Relaxed structures: HgS

Films of HgS with (10-10) faces were cut to different thicknesses. Each has the bulk's composition, and bare surfaces. The in-plane lattice was held at the bulk's, and all atoms relaxed.

The (10-10) surface of HgS (P63mc), 3.7 Å film, relaxed in PBE (Quantum ESPRESSO):
4
Lattice="4.2438 0 0 0 6.9251 0 0 0 14.2256" pbc="T T F"
S 2.122 4.495 6.252
Hg 0 3.296 6.924
Hg 2.122 6.758 7.302
S 0 1.032 7.973

The (10-10) surface of HgS (P63mc), 7.4 Å film, relaxed in PBE (Quantum ESPRESSO):
8
Lattice="4.2438 0 0 0 6.9251 0 0 0 17.9026" pbc="T T F"
S 2.122 4.443 6.206
Hg 0 3.456 7.179
Hg 2.122 6.692 7.226
S 0 0.991 7.935
S 0 4.453 9.968
Hg 2.122 3.229 10.676
Hg 0 6.919 10.724
S 2.122 0.98 11.696

The (10-10) surface of HgS (P63mc), 11.0 Å film, relaxed in PBE (Quantum ESPRESSO):
12
Lattice="4.2438 0 0 0 6.9251 0 0 0 21.5795" pbc="T T F"
S 2.122 4.33 6.283
Hg 2.122 6.63 7.147
Hg 0 3.575 7.464
S 0 0.944 7.834
S 0 4.382 10.051
Hg 0 0.048 10.373
Hg 2.122 3.511 11.207
S 2.122 0.92 11.528
S 2.122 4.406 13.746
Hg 2.122 0.113 14.116
Hg 0 3.168 14.432
S 0 0.867 15.296

The (10-10) surface of HgS (P63mc), 14.7 Å film, relaxed in PBE (Quantum ESPRESSO):
16
Lattice="4.2438 0 0 0 6.9251 0 0 0 25.2564" pbc="T T F"
S 2.122 4.295 6.302
Hg 2.122 6.609 7.126
Hg 0 3.582 7.514
S 0 0.927 7.802
S 0 4.354 10.086
Hg 0 0.022 10.315
Hg 2.122 3.533 11.3
S 2.122 0.915 11.473
S 2.122 4.377 13.784
Hg 2.122 0.07 13.956
Hg 0 3.485 14.942
S 0 0.892 15.171
S 0 4.39 17.454
Hg 0 0.119 17.743
Hg 2.122 3.147 18.131
S 2.122 0.833 18.954
